Relaxed structures: BaSrCuO2Br

In BaSrCuO2Br, one Ba atom in 4 was replaced by Na, K or La. All runs used one cell of 24 atoms, in which the atoms and the lattice relaxed.

BaSrCuO2Br (R3m), relaxed in LDA (Quantum ESPRESSO):
{"group": "R3m", "cell": {"a": 4.084, "c": 28.219}, "sites": [["Ba", "3a", 0, 0, 0.2545], ["Br", "3a", 0, 0, 0.0055], ["Cu", "3a", 0, 0, 0.4972], ["O", "3a", 0, 0, 0.4345], ["O", "3a", 0, 0, 0.5599], ["Sr", "3a", 0, 0, 0.7484]]}

Na substituting for Ba in BaSrCuO2Br (R3m), 1 in 4, spin-polarized, relaxed in LDA (Quantum ESPRESSO):
{"group": "R3m", "cell": {"a": 8.035, "c": 28.385}, "sites": [["Ba", "9b", 0.1675, 0.335, 0.5885], ["Br", "3a", 0, 0, 0.0061], ["Br", "9b", 0.0018, 0.5009, 0.0055], ["Cu", "3a", 0, 0, 0.4974], ["Cu", "9b", 0.1712, 0.3424, 0.832], ["Na", "3a", 0, 0, 0.2458], ["O", "3a", 0, 0, 0.4354], ["O", "3a", 0, 0, 0.5593], ["O", "9b", 0.1673, 0.3345, 0.7699], ["O", "9b", 0.1733, 0.3466, 0.8935], ["Sr", "3a", 0, 0, 0.7473], ["Sr", "9b", 0.1671, 0.3343, 0.0801]]}

K substituting for Ba in BaSrCuO2Br (R3m), 1 in 4, spin-polarized, relaxed in LDA (Quantum ESPRESSO):
{"group": "R3m", "cell": {"a": 8.111, "c": 28.444}, "sites": [["Ba", "9b", 0.1667, 0.3333, 0.0777], ["Br", "3a", 0, 0, 0.9937], ["Br", "9b", 0.1673, 0.3345, 0.3271], ["Cu", "3a", 0, 0, 0.5029], ["Cu", "9b", 0.1682, 0.3363, 0.8361], ["K", "3a", 0, 0, 0.7444], ["O", "3a", 0, 0, 0.4411], ["O", "3a", 0, 0, 0.5648], ["O", "9b", 0.0008, 0.5004, 0.5648], ["O", "9b", 0.1712, 0.3424, 0.775], ["Sr", "3a", 0, 0, 0.2528], ["Sr", "9b", 0.0009, 0.5004, 0.2526]]}

La substituting for Ba in BaSrCuO2Br (R3m), 1 in 4, spin-polarized, relaxed in LDA (Quantum ESPRESSO):
{"group": "R3m", "cell": {"a": 8.191, "c": 27.51}, "sites": [["Ba", "9b", 0.1683, 0.3366, 0.5838], ["Br", "3a", 0, 0, 0.0031], ["Br", "9b", 0, 0.5, 0.0026], ["Cu", "3a", 0, 0, 0.496], ["Cu", "9b", 0.1777, 0.3554, 0.8325], ["La", "3a", 0, 0, 0.2563], ["O", "3a", 0, 0, 0.432], ["O", "3a", 0, 0, 0.5605], ["O", "9b", 0.1683, 0.3367, 0.7683], ["O", "9b", 0.1842, 0.3684, 0.8978], ["Sr", "3a", 0, 0, 0.7547], ["Sr", "9b", 0.002, 0.501, 0.7476]]}
